Relaxed structures: TlAgSe

In TlAgSe at 15 GPa, every Ag atom was replaced by Li or Au. Each began in the structure of TlAgSe, and the atoms and the lattice relaxed at 15 GPa within its symmetry.

TlAuSe (P4/mmm), at 15 GPa, relaxed in PBEsol (ABINIT):
{"group": "P4/mmm", "cell": {"a": 3.508, "c": 5.481}, "sites": [["Au", "1b", 0, 0, 0.5], ["Se", "1d", 0.5, 0.5, 0.5], ["Tl", "1c", 0.5, 0.5, 0]]}
